Relaxed structures: LiLa2NbO6

Shear strain was applied to LiLa2NbO6 between [001] and [010]. The strain is the decrease of the right angle between them, in hundredths of a radian. Only the atoms relaxed in the strained cells.

LiLa2NbO6 (P21/c), relaxed in BEEF-vdW (VASP):
{"group": "P2_1/c", "cell": {"a": 5.661, "b": 5.846, "c": 9.776, "beta": 125.07}, "sites": [["La", "4e", 0.2382, 0.5531, 0.2482], ["Li", "2a", 0, 0, 0], ["Nb", "2d", 0.5, 0, 0.5], ["O", "4e", 0.1654, 0.6869, 0.9533], ["O", "4e", 0.2626, 0.2148, 0.9468], ["O", "4e", 0.3556, 0.5335, 0.7597]]}

LiLa2NbO6 (P21/c), relaxed in r2SCAN+rVV10 (our DFT code):
{"group": "P2_1/c", "cell": {"a": 5.603, "b": 5.728, "c": 9.68, "beta": 125.11}, "sites": [["La", "4e", 0.2389, 0.5481, 0.2483], ["Li", "2a", 0, 0, 0], ["Nb", "2d", 0.5, 0, 0.5], ["O", "4e", 0.1688, 0.6931, 0.9548], ["O", "4e", 0.2591, 0.2149, 0.9501], ["O", "4e", 0.3493, 0.5281, 0.7585]]}

LiLa2NbO6 (P21/c), relaxed in WC (SIESTA):
{"group": "P2_1/c", "cell": {"a": 5.599, "b": 5.733, "c": 9.675, "beta": 125.12}, "sites": [["La", "4e", 0.2381, 0.5487, 0.248], ["Li", "2a", 0, 0, 0], ["Nb", "2d", 0.5, 0, 0.5], ["O", "4e", 0.1672, 0.693, 0.9544], ["O", "4e", 0.2579, 0.2142, 0.949], ["O", "4e", 0.3498, 0.5294, 0.758]]}

LiLa2NbO6 (P21/c), +1.5% shear strain between [001] and [010], relaxed in HSE06 (our DFT code):
{"group": "P-1", "cell": {"a": 5.603, "b": 5.797, "c": 7.933, "alpha": 90.7, "beta": 90.37, "gamma": 90.49}, "sites": [["La", "2i", 0.0106, 0.4445, 0.2476], ["La", "2i", 0.4877, 0.9468, 0.2517], ["Li", "1a", 0, 0, 0], ["Li", "1h", 0.5, 0.5, 0.5], ["Nb", "1b", 0, 0, 0.5], ["Nb", "1e", 0.5, 0.5, 0], ["O", "2i", 0.0964, 0.9667, 0.739], ["O", "2i", 0.1846, 0.7179, 0.4452], ["O", "2i", 0.2141, 0.6859, 0.0474], ["O", "2i", 0.2863, 0.188, 0.4536], ["O", "2i", 0.3154, 0.216, 0.0536], ["O", "2i", 0.4029, 0.4646, 0.7612]]}

LiLa2NbO6 (P21/c), +1.5% shear strain between [001] and [010], relaxed in PBEsol (our DFT code):
{"group": "P-1", "cell": {"a": 5.577, "b": 5.757, "c": 7.885, "alpha": 90.7, "beta": 90.36, "gamma": 90.49}, "sites": [["La", "2i", 0.0103, 0.4449, 0.2477], ["La", "2i", 0.4881, 0.9474, 0.2518], ["Li", "1a", 0, 0, 0], ["Li", "1h", 0.5, 0.5, 0.5], ["Nb", "1b", 0, 0, 0.5], ["Nb", "1e", 0.5, 0.5, 0], ["O", "2i", 0.0954, 0.9686, 0.7415], ["O", "2i", 0.1877, 0.7155, 0.4463], ["O", "2i", 0.2117, 0.6882, 0.0472], ["O", "2i", 0.2883, 0.1907, 0.4536], ["O", "2i", 0.3129, 0.2134, 0.0528], ["O", "2i", 0.4037, 0.4662, 0.7587]]}

LiLa2NbO6 (P21/c), +1.5% shear strain between [001] and [010], relaxed in r2SCAN (our DFT code):
{"group": "P-1", "cell": {"a": 5.62, "b": 5.777, "c": 7.948, "alpha": 90.7, "beta": 90.3, "gamma": 90.49}, "sites": [["La", "2i", 0.0094, 0.4477, 0.2479], ["La", "2i", 0.4891, 0.9503, 0.2516], ["Li", "1a", 0, 0, 0], ["Li", "1h", 0.5, 0.5, 0.5], ["Nb", "1b", 0, 0, 0.5], ["Nb", "1e", 0.5, 0.5, 0], ["O", "2i", 0.0933, 0.97, 0.7405], ["O", "2i", 0.188, 0.7166, 0.4477], ["O", "2i", 0.2137, 0.6888, 0.0465], ["O", "2i", 0.2864, 0.1912, 0.4544], ["O", "2i", 0.3125, 0.2145, 0.0514], ["O", "2i", 0.406, 0.4677, 0.7597]]}

LiLa2NbO6 (P21/c), +1.5% shear strain between [001] and [010], relaxed in BEEF-vdW (VASP):
{"group": "P-1", "cell": {"a": 5.66, "b": 5.846, "c": 8.003, "alpha": 90.7, "beta": 90.31, "gamma": 90.49}, "sites": [["La", "2i", 0.0095, 0.4454, 0.2479], ["La", "2i", 0.4891, 0.948, 0.2515], ["Li", "1a", 0, 0, 0], ["Li", "1h", 0.5, 0.5, 0.5], ["Nb", "1b", 0, 0, 0.5], ["Nb", "1e", 0.5, 0.5, 0], ["O", "2i", 0.0956, 0.9675, 0.7403], ["O", "2i", 0.1842, 0.7157, 0.4463], ["O", "2i", 0.2124, 0.6861, 0.0473], ["O", "2i", 0.2881, 0.188, 0.4537], ["O", "2i", 0.3156, 0.2139, 0.0527], ["O", "2i", 0.4036, 0.4655, 0.7599]]}

LiLa2NbO6 (P21/c), +1.5% shear strain between [001] and [010], relaxed in r2SCAN+rVV10 (our DFT code):
{"group": "P-1", "cell": {"a": 5.603, "b": 5.728, "c": 7.919, "alpha": 90.7, "beta": 90.25, "gamma": 90.49}, "sites": [["La", "2i", 0.0087, 0.4505, 0.2481], ["La", "2i", 0.49, 0.9533, 0.2516], ["Li", "1a", 0, 0, 0], ["Li", "1h", 0.5, 0.5, 0.5], ["Nb", "1b", 0, 0, 0.5], ["Nb", "1e", 0.5, 0.5, 0], ["O", "2i", 0.0905, 0.9731, 0.7417], ["O", "2i", 0.1915, 0.7162, 0.4498], ["O", "2i", 0.2139, 0.6918, 0.0456], ["O", "2i", 0.2859, 0.1945, 0.4552], ["O", "2i", 0.3094, 0.2138, 0.0496], ["O", "2i", 0.4087, 0.4707, 0.7586]]}

LiLa2NbO6 (P21/c), +3% shear strain between [001] and [010], relaxed in HSE06 (our DFT code):
{"group": "P-1", "cell": {"a": 5.603, "b": 5.797, "c": 7.934, "alpha": 91.4, "beta": 90.37, "gamma": 90.99}, "sites": [["La", "2i", 0.0098, 0.4435, 0.2473], ["La", "2i", 0.4869, 0.9482, 0.2515], ["Li", "1a", 0, 0, 0], ["Li", "1h", 0.5, 0.5, 0.5], ["Nb", "1b", 0, 0, 0.5], ["Nb", "1e", 0.5, 0.5, 0], ["O", "2i", 0.0962, 0.9677, 0.739], ["O", "2i", 0.1849, 0.719, 0.4445], ["O", "2i", 0.2144, 0.685, 0.0479], ["O", "2i", 0.2864, 0.1893, 0.454], ["O", "2i", 0.3152, 0.2151, 0.0531], ["O", "2i", 0.4025, 0.4636, 0.7613]]}

LiLa2NbO6 (P21/c), +3% shear strain between [001] and [010], relaxed in PBEsol (our DFT code):
{"group": "P-1", "cell": {"a": 5.577, "b": 5.758, "c": 7.885, "alpha": 91.4, "beta": 90.35, "gamma": 90.99}, "sites": [["La", "2i", 0.0096, 0.4438, 0.2474], ["La", "2i", 0.4872, 0.9489, 0.2516], ["Li", "1a", 0, 0, 0], ["Li", "1h", 0.5, 0.5, 0.5], ["Nb", "1b", 0, 0, 0.5], ["Nb", "1e", 0.5, 0.5, 0], ["O", "2i", 0.0951, 0.9698, 0.7416], ["O", "2i", 0.1883, 0.7168, 0.4457], ["O", "2i", 0.2119, 0.6872, 0.0477], ["O", "2i", 0.2881, 0.1922, 0.4539], ["O", "2i", 0.3129, 0.2125, 0.0525], ["O", "2i", 0.4031, 0.465, 0.7588]]}

LiLa2NbO6 (P21/c), +3% shear strain between [001] and [010], relaxed in r2SCAN (our DFT code):
{"group": "P-1", "cell": {"a": 5.621, "b": 5.778, "c": 7.949, "alpha": 91.4, "beta": 90.29, "gamma": 90.99}, "sites": [["La", "2i", 0.0088, 0.4466, 0.2476], ["La", "2i", 0.4883, 0.9518, 0.2514], ["Li", "1a", 0, 0, 0], ["Li", "1h", 0.5, 0.5, 0.5], ["Nb", "1b", 0, 0, 0.5], ["Nb", "1e", 0.5, 0.5, 0], ["O", "2i", 0.093, 0.9711, 0.7406], ["O", "2i", 0.1885, 0.7179, 0.4471], ["O", "2i", 0.214, 0.6878, 0.047], ["O", "2i", 0.2863, 0.1926, 0.4548], ["O", "2i", 0.3125, 0.2136, 0.051], ["O", "2i", 0.4054, 0.4666, 0.7598]]}

LiLa2NbO6 (P21/c), +3% shear strain between [001] and [010], relaxed in BEEF-vdW (VASP):
{"group": "P-1", "cell": {"a": 5.661, "b": 5.847, "c": 8.003, "alpha": 91.4, "beta": 90.3, "gamma": 90.99}, "sites": [["La", "2i", 0.0089, 0.4441, 0.2475], ["La", "2i", 0.4884, 0.9491, 0.2513], ["Li", "1a", 0, 0, 0], ["Li", "1h", 0.5, 0.5, 0.5], ["Nb", "1b", 0, 0, 0.5], ["Nb", "1e", 0.5, 0.5, 0], ["O", "2i", 0.0953, 0.9685, 0.7403], ["O", "2i", 0.1844, 0.7168, 0.4457], ["O", "2i", 0.2128, 0.6852, 0.0478], ["O", "2i", 0.2883, 0.1891, 0.4541], ["O", "2i", 0.3154, 0.2131, 0.0523], ["O", "2i", 0.4031, 0.4645, 0.76]]}

LiLa2NbO6 (P21/c), +3% shear strain between [001] and [010], relaxed in r2SCAN+rVV10 (our DFT code):
{"group": "P-1", "cell": {"a": 5.603, "b": 5.728, "c": 7.92, "alpha": 91.4, "beta": 90.25, "gamma": 90.99}, "sites": [["La", "2i", 0.0082, 0.4493, 0.2479], ["La", "2i", 0.4893, 0.9549, 0.2515], ["Li", "1a", 0, 0, 0], ["Li", "1h", 0.5, 0.5, 0.5], ["Nb", "1b", 0, 0, 0.5], ["Nb", "1e", 0.5, 0.5, 0], ["O", "2i", 0.0902, 0.9744, 0.7417], ["O", "2i", 0.1924, 0.7176, 0.4493], ["O", "2i", 0.214, 0.6906, 0.0462], ["O", "2i", 0.2855, 0.1962, 0.4554], ["O", "2i", 0.3096, 0.2127, 0.0493], ["O", "2i", 0.4081, 0.4695, 0.7587]]}

LiLa2NbO6 (P21/c), +4.5% shear strain between [001] and [010], relaxed in HSE06 (our DFT code):
{"group": "P-1", "cell": {"a": 5.603, "b": 5.798, "c": 7.935, "alpha": 92.1, "beta": 90.36, "gamma": 91.48}, "sites": [["La", "2i", 0.0091, 0.4425, 0.2468], ["La", "2i", 0.486, 0.9496, 0.2513], ["Li", "1a", 0, 0, 0], ["Li", "1h", 0.5, 0.5, 0.5], ["Nb", "1b", 0, 0, 0.5], ["Nb", "1e", 0.5, 0.5, 0], ["O", "2i", 0.0961, 0.9687, 0.739], ["O", "2i", 0.1854, 0.7203, 0.4437], ["O", "2i", 0.2148, 0.6842, 0.0485], ["O", "2i", 0.2862, 0.1908, 0.4543], ["O", "2i", 0.3149, 0.2144, 0.0526], ["O", "2i", 0.402, 0.4625, 0.7615]]}

LiLa2NbO6 (P21/c), +4.5% shear strain between [001] and [010], relaxed in PBEsol (our DFT code):
{"group": "P-1", "cell": {"a": 5.578, "b": 5.758, "c": 7.886, "alpha": 92.1, "beta": 90.34, "gamma": 91.48}, "sites": [["La", "2i", 0.0089, 0.4428, 0.2471], ["La", "2i", 0.4864, 0.9504, 0.2514], ["Li", "1a", 0, 0, 0], ["Li", "1h", 0.5, 0.5, 0.5], ["Nb", "1b", 0, 0, 0.5], ["Nb", "1e", 0.5, 0.5, 0], ["O", "2i", 0.095, 0.9709, 0.7416], ["O", "2i", 0.1892, 0.7183, 0.445], ["O", "2i", 0.2121, 0.6863, 0.0482], ["O", "2i", 0.2877, 0.1939, 0.454], ["O", "2i", 0.3129, 0.2117, 0.0521], ["O", "2i", 0.4024, 0.4637, 0.759]]}

LiLa2NbO6 (P21/c), +4.5% shear strain between [001] and [010], relaxed in r2SCAN (our DFT code):
{"group": "P-1", "cell": {"a": 5.621, "b": 5.779, "c": 7.95, "alpha": 92.1, "beta": 90.29, "gamma": 91.48}, "sites": [["La", "2i", 0.0082, 0.4456, 0.2473], ["La", "2i", 0.4875, 0.9534, 0.2513], ["Li", "1a", 0, 0, 0], ["Li", "1h", 0.5, 0.5, 0.5], ["Nb", "1b", 0, 0, 0.5], ["Nb", "1e", 0.5, 0.5, 0], ["O", "2i", 0.0929, 0.9722, 0.7406], ["O", "2i", 0.1893, 0.7193, 0.4465], ["O", "2i", 0.2142, 0.6869, 0.0476], ["O", "2i", 0.286, 0.1943, 0.455], ["O", "2i", 0.3124, 0.2127, 0.0507], ["O", "2i", 0.4048, 0.4655, 0.76]]}

LiLa2NbO6 (P21/c), +4.5% shear strain between [001] and [010], relaxed in BEEF-vdW (VASP):
{"group": "P-1", "cell": {"a": 5.661, "b": 5.848, "c": 8.004, "alpha": 92.1, "beta": 90.3, "gamma": 91.48}, "sites": [["La", "2i", 0.0084, 0.443, 0.2471], ["La", "2i", 0.4874, 0.9504, 0.2511], ["Li", "1a", 0, 0, 0], ["Li", "1h", 0.5, 0.5, 0.5], ["Nb", "1b", 0, 0, 0.5], ["Nb", "1e", 0.5, 0.5, 0], ["O", "2i", 0.0952, 0.9695, 0.7403], ["O", "2i", 0.1848, 0.718, 0.4449], ["O", "2i", 0.2133, 0.6845, 0.0485], ["O", "2i", 0.2882, 0.1905, 0.4544], ["O", "2i", 0.315, 0.2124, 0.0518], ["O", "2i", 0.4025, 0.4635, 0.7602]]}

LiLa2NbO6 (P21/c), +4.5% shear strain between [001] and [010], relaxed in r2SCAN+rVV10 (our DFT code):
{"group": "P-1", "cell": {"a": 5.603, "b": 5.729, "c": 7.921, "alpha": 92.1, "beta": 90.24, "gamma": 91.48}, "sites": [["La", "2i", 0.0077, 0.4482, 0.2477], ["La", "2i", 0.4885, 0.9567, 0.2514], ["Li", "1a", 0, 0, 0], ["Li", "1h", 0.5, 0.5, 0.5], ["Nb", "1b", 0, 0, 0.5], ["Nb", "1e", 0.5, 0.5, 0], ["O", "2i", 0.0901, 0.9756, 0.7418], ["O", "2i", 0.1935, 0.7193, 0.4488], ["O", "2i", 0.2142, 0.6896, 0.0468], ["O", "2i", 0.2849, 0.1982, 0.4555], ["O", "2i", 0.3097, 0.2118, 0.0491], ["O", "2i", 0.4074, 0.4683, 0.7589]]}

LiLa2NbO6 (P21/c), +4.5% shear strain between [001] and [010], relaxed in WC (SIESTA):
{"group": "P-1", "cell": {"a": 5.599, "b": 5.733, "c": 7.916, "alpha": 92.1, "beta": 90.22, "gamma": 91.48}, "sites": [["La", "2i", 0.008, 0.4476, 0.2475], ["La", "2i", 0.488, 0.9557, 0.2515], ["Li", "1a", 0, 0, 0], ["Li", "1h", 0.5, 0.5, 0.5], ["Nb", "1b", 0, 0, 0.5], ["Nb", "1e", 0.5, 0.5, 0], ["O", "2i", 0.091, 0.9745, 0.7422], ["O", "2i", 0.1938, 0.7185, 0.4477], ["O", "2i", 0.2128, 0.6893, 0.0471], ["O", "2i", 0.2858, 0.1982, 0.455], ["O", "2i", 0.3102, 0.2109, 0.0501], ["O", "2i", 0.4065, 0.4667, 0.7584]]}
